Relaxed structures: MgBe2S3

In MgBe2S3, one S atom in 18 (next to 2 Be) was replaced by Se, Te or I. All runs used one cell of 36 atoms, in which the atoms and the lattice relaxed.

MgBe2S3 (Cc), relaxed in r2SCAN (VASP):
{"group": "Cc", "cell": {"a": 6.265, "b": 10.975, "c": 6.206, "beta": 108.35}, "sites": [["Be", "4a", 0.0046, 0.2569, 0.5073], ["Be", "4a", 0.4975, 0.0832, 0.5064], ["Mg", "4a", 0.0002, 0.0883, 0.0005], ["S", "4a", 0.0935, 0.4196, 0.3702], ["S", "4a", 0.1418, 0.2696, 0.8735], ["S", "4a", 0.1461, 0.1019, 0.4057]]}

MgBe2S3 (Cc), relaxed in PBEsol (VASP):
{"group": "Cc", "cell": {"a": 6.231, "b": 10.939, "c": 6.16, "beta": 108.21}, "sites": [["Be", "4a", 0.0043, 0.2574, 0.5079], ["Be", "4a", 0.4978, 0.083, 0.5068], ["Mg", "4a", 0.4999, 0.4114, 0.4988], ["S", "4a", 0.0911, 0.4199, 0.3697], ["S", "4a", 0.1434, 0.2711, 0.8734], ["S", "4a", 0.1472, 0.1032, 0.407]]}

MgBe2S3 (Cc), relaxed in MS1 (VASP):
{"group": "Cc", "cell": {"a": 6.266, "b": 10.976, "c": 6.208, "beta": 108.32}, "sites": [["Be", "4a", 0.0047, 0.257, 0.5071], ["Be", "4a", 0.4974, 0.0832, 0.5064], ["Mg", "4a", 0.0003, 0.0882, 0.0008], ["S", "4a", 0.0929, 0.4196, 0.37], ["S", "4a", 0.1417, 0.2698, 0.8733], ["S", "4a", 0.1466, 0.1023, 0.4061]]}

Se substituting for S (next to 2 Be) in MgBe2S3 (Cc), 1 in 18, relaxed in r2SCAN (VASP):
36
Lattice="1.1985 -5.5058 5.8977 1.1823 5.5058 5.9011 -8.243 0.0138 5.9044" pbc="T T T"
Mg -0.983 -0.972 2.96
S -2.082 1.131 3.489
Be -1.914 -2.887 5.832
Be -5.143 -0.887 5.846
Mg 1.191 -4.551 5.89
Mg -1.904 1.055 5.875
Be 1.174 2.673 5.861
Se -3.041 -1.1 6.467
S 0.078 4.372 6.469
S 0.081 -2.55 6.635
S -5.964 0.907 6.677
S 0.372 0.878 6.66
S -3.108 2.982 6.653
Be -2.898 -4.58 8.811
Be -6.091 -2.663 8.813
Be 0.205 -2.678 8.793
Be -6.058 0.93 8.823
Be 0.247 0.909 8.802
Be -2.959 2.835 8.813
Mg -2.928 -0.945 8.943
S -4.053 1.147 9.429
S -4.072 -2.967 9.604
S -6.92 -0.875 9.616
S -0.609 -0.89 9.623
S -0.925 2.52 9.58
S -7.223 2.551 9.602
S -3.797 4.633 9.604
Be -3.929 -2.823 11.759
Be -7.011 -0.909 11.756
Be -0.729 -0.92 11.77
Mg -3.908 1.005 11.816
S -5.001 -1.103 12.345
S -1.599 0.873 12.56
S -5.071 2.986 12.552
Mg -4.895 -0.963 14.734
S -5.989 1.13 15.306

Se substituting for S (next to 2 Be) in MgBe2S3 (Cc), 1 in 18, relaxed in PBEsol (VASP):
36
Lattice="1.2025 -5.4883 5.8595 1.1844 5.4882 5.8631 -8.1897 0.0154 5.8513" pbc="T T T"
Mg -0.976 -0.972 2.953
S -2.072 1.142 3.454
Be -1.888 -2.884 5.784
Be -5.108 -0.878 5.795
Mg -1.88 1.06 5.841
Be 1.178 2.659 5.82
Mg 1.192 -4.537 5.862
Se -3.017 -1.109 6.412
S 0.081 4.341 6.422
S 0.084 -2.526 6.589
S -5.909 0.903 6.625
S 0.397 0.869 6.619
S -3.094 2.989 6.604
Be -2.87 -4.566 8.743
Be 0.221 -2.664 8.729
Be -6.041 -2.648 8.739
Be 0.259 0.902 8.74
Be -2.927 2.832 8.746
Be -6.014 0.926 8.752
Mg -2.899 -0.942 8.893
S -4.024 1.16 9.352
S -4.045 -2.972 9.531
S -6.855 -0.867 9.542
S -7.181 2.528 9.526
S -0.916 2.494 9.513
S -3.749 4.623 9.536
S -0.574 -0.885 9.559
Be -3.886 -2.818 11.669
Be -6.954 -0.904 11.662
Be -0.707 -0.917 11.686
Mg -3.868 1.01 11.741
S -4.957 -1.111 12.244
S -1.556 0.867 12.475
S -5.035 2.996 12.46
Mg -4.847 -0.962 14.635
S -5.937 1.142 15.186

Se substituting for S (next to 2 Be) in MgBe2S3 (Cc), 1 in 18, relaxed in MS1 (VASP):
36
Lattice="1.1998 -5.5066 5.9013 1.1842 5.5068 5.9047 -8.2429 0.0134 5.9058" pbc="T T T"
Mg -0.982 -0.971 2.961
S -2.084 1.136 3.488
Be -1.914 -2.891 5.835
Be -5.144 -0.888 5.848
Mg 1.193 -4.551 5.893
Mg -1.902 1.054 5.876
Be 1.174 2.672 5.866
Se -3.044 -1.107 6.467
S 0.078 4.369 6.471
S 0.081 -2.547 6.64
S -5.96 0.906 6.68
S 0.376 0.878 6.666
S -3.106 2.984 6.657
Be -2.896 -4.581 8.815
Be -6.092 -2.662 8.816
Be 0.205 -2.677 8.798
Be -6.056 0.93 8.826
Be 0.25 0.909 8.807
Be -2.958 2.837 8.819
Mg -2.925 -0.945 8.946
S -4.053 1.151 9.43
S -4.07 -2.969 9.61
S -6.915 -0.875 9.622
S -0.603 -0.889 9.63
S -7.221 2.548 9.607
S -0.922 2.518 9.587
S -3.792 4.634 9.61
Be -3.928 -2.825 11.766
Be -7.01 -0.909 11.761
Be -0.725 -0.921 11.777
Mg -3.905 1.003 11.819
S -5.002 -1.109 12.35
S -1.593 0.873 12.568
S -5.069 2.989 12.558
Mg -4.892 -0.962 14.74
S -5.988 1.135 15.311

Te substituting for S (next to 2 Be) in MgBe2S3 (Cc), 1 in 18, relaxed in r2SCAN (VASP):
36
Lattice="1.2243 -5.5398 5.9149 1.1798 5.5358 5.9203 -8.2923 0.036 5.9164" pbc="T T T"
Mg -0.998 -0.982 2.993
S -2.098 1.152 3.458
Be -1.845 -2.989 5.803
Be -5.276 -0.848 5.832
Mg -1.81 1.221 5.835
Mg 1.203 -4.61 5.901
Be 1.185 2.68 5.887
Te -3.021 -1.06 6.505
S 0.066 4.374 6.51
S 0.135 -2.588 6.633
S -6.04 0.944 6.705
S 0.419 0.868 6.671
S -3.149 3.018 6.675
Be -2.906 -4.596 8.829
Be -6.129 -2.66 8.84
Be 0.221 -2.697 8.79
Be 0.261 0.897 8.81
Be -2.996 2.856 8.839
Be -6.108 0.955 8.857
Mg -2.936 -0.916 9.148
S -4.103 1.19 9.488
S -4.097 -2.986 9.643
S -6.963 -0.865 9.636
S -0.925 2.501 9.577
S -7.278 2.585 9.627
S -3.858 4.675 9.604
S -0.574 -0.908 9.665
Be -3.958 -2.837 11.794
Be -7.026 -0.906 11.768
Be -0.715 -0.934 11.817
Mg -3.928 1.062 11.877
S -5.008 -1.084 12.357
S -1.594 0.857 12.583
S -5.133 3.031 12.592
Mg -4.933 -0.958 14.751
S -6.02 1.145 15.342

Te substituting for S (next to 2 Be) in MgBe2S3 (Cc), 1 in 18, relaxed in PBEsol (VASP):
36
Lattice="1.2301 -5.5218 5.8724 1.1797 5.5158 5.8771 -8.2357 0.0402 5.8581" pbc="T T T"
Mg -0.995 -0.981 2.993
S -2.09 1.162 3.42
Be -1.816 -2.984 5.752
Be -5.235 -0.835 5.776
Mg -1.78 1.231 5.796
Mg 1.204 -4.601 5.869
Te -2.991 -1.064 6.448
S 0.065 4.335 6.463
S 0.141 -2.566 6.581
S -5.984 0.943 6.648
S 0.447 0.854 6.623
S -3.138 3.024 6.619
Be 0.238 -2.684 8.719
Be 0.273 0.886 8.741
Be -2.875 -4.58 8.752
Be -6.075 -2.641 8.757
Be -6.063 0.952 8.778
Be -2.964 2.853 8.766
Mg -2.909 -0.908 9.096
S -4.076 1.204 9.404
S -0.92 2.47 9.501
S -7.236 2.563 9.543
S -3.808 4.665 9.528
S -4.067 -2.991 9.556
S -6.897 -0.857 9.551
S -0.54 -0.905 9.591
Be -3.913 -2.831 11.692
Be -6.963 -0.9 11.663
Be -0.692 -0.935 11.723
Be -7.049 2.703 11.698
Mg -3.884 1.073 11.794
S -4.957 -1.088 12.24
S -1.549 0.849 12.486
S -5.095 3.045 12.488
Mg -4.881 -0.957 14.636
S -5.966 1.157 15.208

Te substituting for S (next to 2 Be) in MgBe2S3 (Cc), 1 in 18, relaxed in MS1 (VASP):
36
Lattice="1.2242 -5.5399 5.9188 1.1822 5.5364 5.9241 -8.2919 0.034 5.9186" pbc="T T T"
Mg -0.996 -0.98 2.993
S -2.099 1.157 3.46
Be -1.848 -2.992 5.807
Be -5.277 -0.851 5.836
Mg -1.813 1.213 5.838
Mg 1.204 -4.606 5.904
Be 1.184 2.679 5.892
Te -3.028 -1.072 6.505
S 0.067 4.372 6.512
S 0.132 -2.583 6.64
S -6.035 0.942 6.709
S 0.419 0.869 6.677
S -3.145 3.019 6.68
Be -2.903 -4.597 8.834
Be -6.13 -2.659 8.843
Be 0.22 -2.694 8.797
Be 0.263 0.898 8.815
Be -2.995 2.857 8.845
Be -6.105 0.953 8.86
Mg -2.934 -0.919 9.149
S -4.102 1.192 9.489
S -4.096 -2.99 9.65
S -6.958 -0.866 9.643
S -0.92 2.499 9.586
S -7.275 2.581 9.632
S -3.85 4.675 9.612
S -0.57 -0.906 9.672
Be -3.958 -2.84 11.801
Be -7.026 -0.907 11.774
Be -0.712 -0.935 11.825
Mg -3.924 1.058 11.88
S -5.011 -1.091 12.363
S -1.587 0.856 12.592
S -5.132 3.032 12.597
Mg -4.928 -0.958 14.759
S -6.02 1.15 15.348

I substituting for S (next to 2 Be) in MgBe2S3 (Cc), 1 in 18, relaxed in r2SCAN (VASP):
36
Lattice="1.2575 -5.5452 5.9028 1.1962 5.5396 5.9096 -8.25 0.0498 5.8613" pbc="T T T"
Mg -0.954 -0.985 2.954
S -2.088 1.124 3.45
Be -1.712 -3.102 5.75
Be -5.399 -0.807 5.728
Mg -1.712 1.345 5.784
Mg 1.235 -4.626 5.873
I -2.978 -1.019 6.513
S 0.077 4.374 6.477
S 0.162 -2.598 6.616
S 0.449 0.865 6.66
S -5.998 0.966 6.651
S -3.131 3.035 6.652
Be -2.858 -4.598 8.787
Be -6.07 -2.661 8.774
Be 0.273 -2.717 8.772
Be 0.314 0.9 8.801
Be -6.064 0.964 8.804
Be -2.951 2.867 8.811
Mg -2.896 -0.905 9.266
S -4.056 1.197 9.435
S -4.041 -2.988 9.567
S -6.894 -0.863 9.571
S -0.526 -0.915 9.615
S -0.874 2.521 9.575
S -7.228 2.586 9.557
S -3.799 4.682 9.577
Be -3.89 -2.815 11.727
Be -6.955 -0.899 11.697
Be -7.045 2.741 11.714
Be -0.665 -0.923 11.77
Mg -3.893 1.054 11.838
S -4.954 -1.088 12.303
S -1.551 0.876 12.542
S -5.064 3.055 12.516
Mg -4.854 -0.947 14.7
S -5.938 1.161 15.259

I substituting for S (next to 2 Be) in MgBe2S3 (Cc), 1 in 18, relaxed in PBEsol (VASP):
36
Lattice="1.2614 -5.5267 5.8603 1.1984 5.5212 5.8674 -8.1895 0.0514 5.8024" pbc="T T T"
Mg -0.942 -0.986 2.943
S -2.078 1.128 3.405
Be -1.704 -3.068 5.707
Be -5.318 -0.799 5.685
Mg -1.667 1.373 5.732
Mg 1.233 -4.616 5.843
S 0.075 4.337 6.423
I -2.946 -1.018 6.465
S 0.167 -2.573 6.564
S 0.48 0.853 6.616
S -5.937 0.963 6.594
S -3.118 3.041 6.593
Be -2.828 -4.588 8.706
Be 0.288 -2.705 8.699
Be -6.013 -2.648 8.692
Be 0.321 0.894 8.735
Be -6.013 0.958 8.723
Be -2.911 2.861 8.735
Mg -2.875 -0.903 9.246
S -4.026 1.21 9.348
S -4.013 -3.001 9.478
S -6.82 -0.858 9.488
S -0.494 -0.913 9.536
S -0.868 2.498 9.495
S -7.18 2.56 9.473
S -3.741 4.666 9.498
Be -3.843 -2.813 11.622
Be -6.89 -0.895 11.595
Be -6.98 2.725 11.61
Be -0.647 -0.918 11.67
Mg -3.855 1.061 11.756
S -4.902 -1.097 12.19
S -1.511 0.871 12.442
S -5.02 3.066 12.415
Mg -4.799 -0.948 14.591
S -5.882 1.17 15.128

I substituting for S (next to 2 Be) in MgBe2S3 (Cc), 1 in 18, relaxed in MS1 (VASP):
36
Lattice="1.2552 -5.5446 5.9037 1.1979 5.5391 5.9097 -8.2536 0.0464 5.863" pbc="T T T"
Mg -0.955 -0.985 2.955
S -2.089 1.13 3.451
Be -5.403 -0.808 5.73
Be -1.717 -3.098 5.757
Mg -1.722 1.331 5.79
Mg 1.235 -4.627 5.87
Be 1.201 2.69 5.851
I -2.99 -1.038 6.512
S 0.076 4.37 6.476
S 0.161 -2.595 6.619
S 0.447 0.865 6.661
S -5.996 0.965 6.653
S -3.131 3.037 6.654
Be -2.86 -4.6 8.787
Be -6.075 -2.662 8.77
Be 0.271 -2.714 8.775
Be 0.313 0.901 8.801
Be -6.064 0.961 8.803
Be -2.953 2.868 8.813
Mg -2.896 -0.908 9.27
S -4.059 1.199 9.432
S -4.046 -2.994 9.569
S -6.893 -0.865 9.574
S -0.523 -0.914 9.616
S -0.873 2.516 9.58
S -7.23 2.579 9.558
S -3.792 4.681 9.58
Be -3.895 -2.815 11.73
Be -6.96 -0.902 11.7
Be -0.666 -0.924 11.77
Mg -3.892 1.047 11.839
S -4.963 -1.095 12.307
S -1.544 0.873 12.545
S -5.07 3.054 12.513
Mg -4.855 -0.946 14.707
S -5.946 1.166 15.257
